Relaxed structures: NbMo

In NbMo, every Nb atom was replaced by Ti, V or Ta. Each began in the structure of NbMo, and the atoms and the lattice relaxed within its symmetry.

NbMo (Imma), relaxed in r2SCAN+SOC:
{"group": "Imma", "cell": {"a": 3.217, "b": 4.515, "c": 9.207}, "sites": [["Mo", "4e", 0, 0.25, 0.3703], ["Nb", "4e", 0, 0.25, 0.8797]]}

NbMo (Imma), relaxed in HSE06:
{"group": "Imma", "cell": {"a": 3.201, "b": 4.476, "c": 9.215}, "sites": [["Mo", "4e", 0, 0.25, 0.3694], ["Nb", "4e", 0, 0.25, 0.8804]]}

TiMo (Imma), relaxed in r2SCAN:
{"group": "Imma", "cell": {"a": 3.169, "b": 4.468, "c": 9.026}, "sites": [["Mo", "4e", 0, 0.25, 0.6367], ["Ti", "4e", 0, 0.25, 0.1152]]}

TiMo (Imma), relaxed in PBEsol:
{"group": "Imma", "cell": {"a": 3.135, "b": 4.419, "c": 8.965}, "sites": [["Mo", "4e", 0, 0.25, 0.3652], ["Ti", "4e", 0, 0.25, 0.8841]]}

TiMo (Imma), relaxed in r2SCAN+SOC:
{"group": "Imma", "cell": {"a": 3.167, "b": 4.46, "c": 9.043}, "sites": [["Mo", "4e", 0, 0.25, 0.6367], ["Ti", "4e", 0, 0.25, 0.1153]]}

VMo (Imma), relaxed in PBEsol:
{"group": "Imma", "cell": {"a": 3.046, "b": 4.248, "c": 8.692}, "sites": [["Mo", "4e", 0, 0.25, 0.6257], ["V", "4e", 0, 0.25, 0.1232]]}

VMo (Imma), relaxed in r2SCAN+SOC:
{"group": "Imma", "cell": {"a": 3.066, "b": 4.256, "c": 8.8}, "sites": [["Mo", "4e", 0, 0.25, 0.6263], ["V", "4e", 0, 0.25, 0.1226]]}

VMo (Imma), relaxed in HSE06:
{"group": "Imma", "cell": {"a": 3.049, "b": 4.195, "c": 8.848}, "sites": [["Mo", "4e", 0, 0.25, 0.6266], ["V", "4e", 0, 0.25, 0.1228]]}

TaMo (Imma), relaxed in r2SCAN:
{"group": "Imma", "cell": {"a": 3.218, "b": 4.488, "c": 9.248}, "sites": [["Mo", "4e", 0, 0.25, 0.6309], ["Ta", "4e", 0, 0.25, 0.1188]]}

TaMo (Imma), relaxed in PBEsol:
{"group": "Imma", "cell": {"a": 3.194, "b": 4.477, "c": 9.152}, "sites": [["Mo", "4e", 0, 0.25, 0.3697], ["Ta", "4e", 0, 0.25, 0.8806]]}

TaMo (Imma), relaxed in r2SCAN+SOC:
{"group": "Imma", "cell": {"a": 3.216, "b": 4.487, "c": 9.249}, "sites": [["Mo", "4e", 0, 0.25, 0.631], ["Ta", "4e", 0, 0.25, 0.1187]]}

VMo (Imma), held on the lattice of NbMo, relaxed in r2SCAN:
{"group": "Imma", "cell": {"a": 3.217, "b": 4.518, "c": 9.203}, "sites": [["Mo", "4e", 0, 0.25, 0.6281], ["V", "4e", 0, 0.25, 0.1201]]}

VMo (Imma), held on the lattice of NbMo, relaxed in PBEsol:
{"group": "Imma", "cell": {"a": 3.193, "b": 4.497, "c": 9.095}, "sites": [["Mo", "4e", 0, 0.25, 0.6275], ["V", "4e", 0, 0.25, 0.1206]]}

VMo (Imma), held on the lattice of NbMo, relaxed in r2SCAN+SOC:
{"group": "Imma", "cell": {"a": 3.217, "b": 4.515, "c": 9.206}, "sites": [["Mo", "4e", 0, 0.25, 0.6282], ["V", "4e", 0, 0.25, 0.12]]}
